Relaxed structures: CuAlO2

In CuAlO2, one Cu atom in 7 was replaced by Li, Mn or Zn. All runs used one cell of 28 atoms, in which the atoms and the lattice relaxed.

Li substituting for Cu in CuAlO2 (R-3m), 1 in 7, relaxed in r2SCAN (VASP):
{"group": "R-3", "cell": {"a": 7.536, "c": 16.905}, "sites": [["Al", "3b", 0, 0, 0.5], ["Al", "18f", 0.0478, 0.2356, 0.1654], ["Cu", "18f", 0.039, 0.228, 0.6665], ["Li", "3a", 0, 0, 0], ["O", "6c", 0, 0, 0.1096], ["O", "18f", 0.0456, 0.2375, 0.5568], ["O", "18f", 0.0479, 0.239, 0.7762]]}

Li substituting for Cu in CuAlO2 (R-3m), 1 in 7, relaxed in PBEsol (VASP):
{"group": "R-3", "cell": {"a": 7.559, "c": 16.871}, "sites": [["Al", "3b", 0, 0, 0.5], ["Al", "18f", 0.0478, 0.8124, 0.1656], ["Cu", "18f", 0.0383, 0.8115, 0.6665], ["Li", "3a", 0, 0, 0], ["O", "6c", 0, 0, 0.1096], ["O", "18f", 0.0454, 0.8079, 0.5571], ["O", "18f", 0.0481, 0.8087, 0.7758]]}

Mn substituting for Cu in CuAlO2 (R-3m), 1 in 7, spin-polarized, relaxed in r2SCAN (VASP):
{"group": "R-3", "cell": {"a": 7.527, "c": 17.092}, "sites": [["Al", "3b", 0, 0, 0.5], ["Al", "18f", 0.0477, 0.8087, 0.1678], ["Cu", "18f", 0.0514, 0.8084, 0.6665], ["Mn", "3a", 0, 0, 0], ["O", "6c", 0, 0, 0.1116], ["O", "18f", 0.0476, 0.8091, 0.7767], ["O", "18f", 0.0481, 0.8101, 0.5565]]}

Mn substituting for Cu in CuAlO2 (R-3m), 1 in 7, spin-polarized, relaxed in PBEsol (VASP):
{"group": "R-3", "cell": {"a": 7.545, "c": 17.034}, "sites": [["Al", "3b", 0, 0, 0.5], ["Al", "18f", 0.0477, 0.8086, 0.1678], ["Cu", "18f", 0.0526, 0.8077, 0.6666], ["Mn", "3a", 0, 0, 0], ["O", "6c", 0, 0, 0.1109], ["O", "18f", 0.0475, 0.8092, 0.7764], ["O", "18f", 0.0483, 0.8102, 0.5568]]}

Zn substituting for Cu in CuAlO2 (R-3m), 1 in 7, relaxed in PBEsol (VASP):
{"group": "R-3", "cell": {"a": 7.541, "c": 17.11}, "sites": [["Al", "3b", 0, 0, 0.5], ["Al", "18f", 0.0478, 0.8097, 0.1688], ["Cu", "18f", 0.0527, 0.8058, 0.666], ["O", "6c", 0, 0, 0.116], ["O", "18f", 0.0483, 0.8098, 0.5567], ["O", "18f", 0.049, 0.8068, 0.775], ["Zn", "3a", 0, 0, 0]]}
